Magnetic moments of GdCoAl4 (Pmma)

The starting structure is that of LaCoAl4 (Pmma), with La replaced by Gd.

VASP relaxed the atoms and the lattice in PBE+U, with PBE PAW potentials (Al, Co, Gd), a 520 eV cutoff, Gaussian smearing of 0.1 eV, U = 6 eV on Gd f and 4×7×4 k-points along the computed cell's own vectors. The spins are collinear and spin–orbit coupling is left out, so no moment has an orbital part. An atom's moment is the part within a sphere round it, so the atoms' moments needn't add up to the cell's. In a test, a search of spin orders like the one below ended with antiparallel spins for three in four known antiferromagnets, and with parallel ones for seven in eight ferromagnets.

Computing times, on virtual CPUs of a shared server
Method | k-points | Work | Runs | Total CPU time
PBE+U (VASP) | 4×7×4 | 1 cell of 12 atoms, relaxed | 7 | 9.9 h
A total includes any relaxation, mostly from another method's geometry, and further runs for band edges, spin states, other properties or references, whose cells and meshes can differ.

The PBE+U formation energy is against the pure elements, each relaxed by the same method, and has no fitted corrections. In a test on known compounds, such values lay typically 0.05 eV per atom from measured enthalpies, and over 0.18 in one case of ten. It doesn't show whether the crystal is stable against other compounds.

The crystal is orthorhombic, Pmma (No. 51), with a = 7.637 Å, b = 4.001 Å, c = 6.782 Å. These and the sites are of the conventional cell, and the computed one has 12 atoms.

Element | Site | Position | Spin moment in PBE+U (μB)
Al | 2a | 0, 0, 0 | 0.00
Al | 2f | 1/4, 1/2, 0.0434 | −0.01
Al | 4j | 0.0685, 1/2, 0.6960 | −0.01
Co | 2e | 3/4, 0, 0.1894 | −0.04
Gd | 2e | 1/4, 0, 0.3843 | 6.93

Property | Method and value
Net spin moment of the 12-atom cell | PBE+U gives 14.28 μB
Formation energy | PBE+U gives −0.509 eV/atom
Volume | PBE+U gives 17.27 Å³ per atom

In PBE+U the state given has parallel spins, and no gap or one of under 0.1 eV. Its spins started with sizes of 2.5 μB on Co and 7 μB on Gd. The crystal was first relaxed from a start with the spin of Gd opposed to those of the 3d metals, and two other patterns of signs were then tried at that geometry. The first state is the one given. The nearest other had antiparallel spins that cancel, and lay within 1 meV per atom of Gd of it, above or below. So small a difference leaves the true order open. The relaxation kept the symmetry of the atoms and their starting spins. Any distortions of under 0.02 Å were then averaged out.